Relaxed structures: MnFe5Ni6

In MnFe5Ni6, every Ni atom was replaced by Co or Pt. Each began in the structure of MnFe5Ni6, and the atoms and the lattice relaxed within its symmetry.

MnFe5Ni6 (Cmmm), spin-polarized, relaxed in r2SCAN:
{"group": "Cmmm", "cell": {"a": 3.602, "b": 10.84, "c": 6.971}, "sites": [["Fe", "2d", 0, 0, 0.5], ["Fe", "4i", 0, 0.328, 0], ["Fe", "4j", 0, 0.334, 0.5], ["Mn", "2a", 0, 0, 0], ["Ni", "4l", 0, 0.5, 0.2495], ["Ni", "8n", 0, 0.1674, 0.2532]]}

MnFe5Pt6 (Cmmm), held on the lattice of MnFe5Ni6, spin-polarized, relaxed in PBEsol (doubtful):
{"group": "Cmmm", "cell": {"a": 3.496, "b": 10.509, "c": 7.061}, "sites": [["Fe", "2d", 0, 0, 0.5], ["Fe", "4i", 0, 0.3308, 0], ["Fe", "4j", 0, 0.3346, 0.5], ["Mn", "2a", 0, 0, 0], ["Pt", "4l", 0, 0.5, 0.2458], ["Pt", "8n", 0, 0.1669, 0.2512]]}

MnFe5Pt6 (Cmmm), held on the lattice of MnFe5Ni6, spin-polarized, relaxed in r2SCAN (doubtful):
{"group": "Cmmm", "cell": {"a": 3.603, "b": 10.842, "c": 6.969}, "sites": [["Fe", "2d", 0, 0, 0.5], ["Fe", "4i", 0, 0.3281, 0], ["Fe", "4j", 0, 0.3345, 0.5], ["Mn", "2a", 0, 0, 0], ["Pt", "4l", 0, 0.5, 0.2482], ["Pt", "8n", 0, 0.1669, 0.2527]]}
